Crystal record: Cr2Co2AlGa (Amm2)

Cr2Co2AlGa was derived from CrMnAl (I4mm) by replacing Mn by Co, then making a 1 + 1 superlattice of Al and Ga (110) planes.

VASP relaxed the cell in PBEsol, with PBE PAW potentials (Al, Cr_pv, Co, Ga_d), a 500 eV cutoff, Gaussian smearing of 0.1 eV. That geometry also served for OFR2 (VASP). A copy was also relaxed with the machine-learned potential MACE-MPA-0.

Computing times, on virtual CPUs of a shared AMD EPYC server
Method | k-points | One run
PBEsol (VASP) | 10×11×11 | 3.1 min on 12 CPUs
OFR2 (VASP) | 10×11×11 | 9.1 min on 8 CPUs
MACE-MPA-0 | n/a | under 1 s on 1 CPU
One run is the wall time to compute the 6-atom cell from scratch, at fixed geometry with those k-points, plus any analysis of its bands, orbitals and charges, which differs between methods.

OFR2 is an orbital-free form of r2SCAN, made for metals, which takes the density's Laplacian in place of the kinetic energy density. The density of states is a broadened average over interpolated bands, and can be 20% or more from the value at the Fermi level itself. The spins were started parallel, and another order may lie lower.

The crystal is orthorhombic (Amm2). Its primitive cell in fractional coordinates:
a, b, c = 3.7, 3.702, 5.359 Å; α, β, γ = 110.2°, 90°, 90°
Ga 0 0.3145 0.629
Al 0.5 0.8107 0.6214
Cr 0 0.9966 0.9932
Cr 0.5 0.4961 0.9921
Co 0 0.646 0.2921
Co 0.5 0.1469 0.2938

Property | PBEsol | MACE-MPA-0 | OFR2
Formation energy (eV/atom) | −0.156 | −0.103 | n/a
Spin moment per atom (μB) | 0.03 | n/a | 0.07
Volume per atom (Å³) | 11.48 | 11.72 | n/a
Bulk modulus (GPa) | n/a | 137 | n/a
Density of states within 0.4 eV of E_F (states/eV per atom) | 0.91 | n/a | 0.83

It has no band gap in PBEsol, and the states at the Fermi level are mainly Cr d and Co d.

At 0 K, MACE-MPA-0 finds no imaginary vibration in a supercell of 48 atoms.